Relaxed structures: Ta5Rh

Films of Ta5Rh with (010) faces were cut to different thicknesses. Each has the bulk's composition, and bare surfaces. Indices refer to the conventional cell of the ordered crystal (Cmmm). On the cubic axes of the simpler crystal in which Rh and Ta aren't told apart, (010) is of the type {110}. The in-plane lattice was held at the bulk's, and all atoms relaxed.

The (010) surface of Ta5Rh (Cmmm), 6.8 Å film, relaxed in r2SCAN:
6
Lattice="4.6135 0 0 0 3.2746 0 0 0 17.5176" pbc="T T F"
Ta 0 0 6.523
Ta 2.307 1.637 6.611
Rh 2.307 0 8.759
Ta 0 1.637 8.759
Ta 2.307 1.637 10.907
Ta 0 0 10.995

The (010) surface of Ta5Rh (Cmmm), 6.8 Å film, relaxed in PBEsol:
6
Lattice="4.5753 0 0 0 3.2613 0 0 0 17.5176" pbc="T T F"
Ta 0 0 6.535
Ta 2.288 1.631 6.623
Rh 2.288 0 8.759
Ta 0 1.631 8.759
Ta 2.288 1.631 10.894
Ta 0 0 10.983

The (010) surface of Ta5Rh (Cmmm), 13.6 Å film, relaxed in r2SCAN:
12
Lattice="4.6135 0 0 0 3.2746 0 0 0 24.2949" pbc="T T F"
Ta 0 0 6.498
Ta 2.307 1.637 6.611
Rh 2.307 0 8.724
Ta 0 1.637 8.721
Ta 0 0 11.004
Ta 2.307 1.637 10.97
Ta 2.307 0 13.324
Ta 0 1.637 13.291
Ta 0 0 15.574
Rh 2.307 1.637 15.571
Ta 2.307 0 17.684
Ta 0 1.637 17.797

The (010) surface of Ta5Rh (Cmmm), 13.6 Å film, relaxed in PBEsol:
12
Lattice="4.5753 0 0 0 3.2613 0 0 0 24.2949" pbc="T T F"
Ta 0 0 6.53
Ta 2.288 1.631 6.636
Rh 2.288 0 8.748
Ta 0 1.631 8.739
Ta 0 0 11.009
Ta 2.288 1.631 10.976
Ta 2.288 0 13.319
Ta 0 1.631 13.286
Rh 2.288 1.631 15.547
Ta 0 0 15.556
Ta 2.288 0 17.659
Ta 0 1.631 17.764

The (010) surface of Ta5Rh (Cmmm), 20.3 Å film, relaxed in r2SCAN:
18
Lattice="4.6135 0 0 0 3.2746 0 0 0 31.0723" pbc="T T F"
Ta 0 0 6.466
Ta 2.307 1.637 6.601
Rh 2.307 0 8.708
Ta 0 1.637 8.701
Ta 0 0 10.984
Ta 2.307 1.637 10.959
Ta 2.307 0 13.32
Ta 0 1.637 13.259
Ta 0 0 15.536
Rh 2.307 1.637 15.536
Ta 2.307 0 17.752
Ta 0 1.637 17.813
Ta 0 0 20.088
Ta 2.307 1.637 20.114
Rh 2.307 0 22.364
Ta 0 1.637 22.371
Ta 2.307 1.637 24.471
Ta 0 0 24.606

The (010) surface of Ta5Rh (Cmmm), 20.3 Å film, relaxed in PBEsol:
18
Lattice="4.5753 0 0 0 3.2613 0 0 0 31.0723" pbc="T T F"
Ta 0 0 6.522
Ta 2.288 1.631 6.645
Ta 0 1.631 8.738
Rh 2.288 0 8.754
Ta 0 0 11.008
Ta 2.288 1.631 10.983
Ta 2.288 0 13.334
Ta 0 1.631 13.274
Ta 0 0 15.536
Rh 2.288 1.631 15.536
Ta 2.288 0 17.738
Ta 0 1.631 17.798
Ta 0 0 20.064
Ta 2.288 1.631 20.089
Rh 2.288 0 22.318
Ta 0 1.631 22.334
Ta 2.288 1.631 24.427
Ta 0 0 24.55
